Nb2MoReS8 (P3m1)

The starting structure is that of MoS2 (P6_3/mmc), with 1/2 of the Mo replaced by Nb and 1/4 of the Mo replaced by Re in one ordered arrangement.

r2SCAN+rVV10: meta-GGA DFT (our DFT code), gave the structure
HSE06: hybrid DFT (our DFT code), at the r2SCAN+rVV10 geometry
rVV10: plane-wave DFT (our DFT code), relaxed for itself

Computing times, on virtual CPUs of a shared AMD EPYC server
Method | k-points | One run
r2SCAN+rVV10 (our DFT code) | 10×10×1 | 45 s on 2 CPUs
rVV10 (our DFT code) | 10×10×1 | 72 s on 1 CPU
r2SCAN (our DFT code) | 10×10×1 | 74 s on 1 CPU
HSE06 (our DFT code) | 10×10×1 | 2.4 min on 6 CPUs
HSEsol (VASP) | 6×6×1 | not given
One run is the wall time to compute the 12-atom cell from scratch, at fixed geometry with those k-points, plus any analysis of its bands, orbitals and charges, which differs between methods.

A machine-learned potential finds that this structure, once disturbed, distorts and gains at least 14 meV per atom. r2SCAN+rVV10 tends to overstate a metal's moments. The formation energy's elemental references include the S8 molecule. HSE06 tends to make a metal's bands too wide and its moments too large, so a GGA is often nearer to measurement. The density of states is a broadened average over interpolated bands, and can be 20% or more from the value at the Fermi level itself. The spins were started parallel, and another order may lie lower.

The crystal is trigonal (P3m1). Its primitive cell in POSCAR format:
Nb2MoReS8
1.0
3.2752 0 0
-1.6376 2.8364 0
0 0 24.3165
S Nb Mo Re
8 2 1 1
Direct
0 0 0.3098
0.6667 0.3333 0.1845
0 0 0.4352
0.6667 0.3333 0.0639
0 0 0.8138
0.6667 0.3333 0.6896
0 0 0.9436
0.6667 0.3333 0.5597
0 0 0.6248
0.6667 0.3333 0.8783
0.6667 0.3333 0.3724
0 0 0.1244

Method | Formation energy (eV/atom) | Spin moment per atom (μB) | Volume per atom (Å³) | Density of states within 0.4 eV of E_F (states/eV per atom)
r2SCAN+rVV10 | −1.016 | 0.18 | 18.82 | 0.36
HSE06 | n/a | 0.19 | n/a | 0.24
rVV10 | −0.914 | 0.01 | 19.31 | 0.53

It has no band gap in r2SCAN+rVV10, and the states at the Fermi level are mainly Nb d, Re d and S p. It has none in HSE06 either. MS0 in the program VASP has no result, as it failed a test of convergence.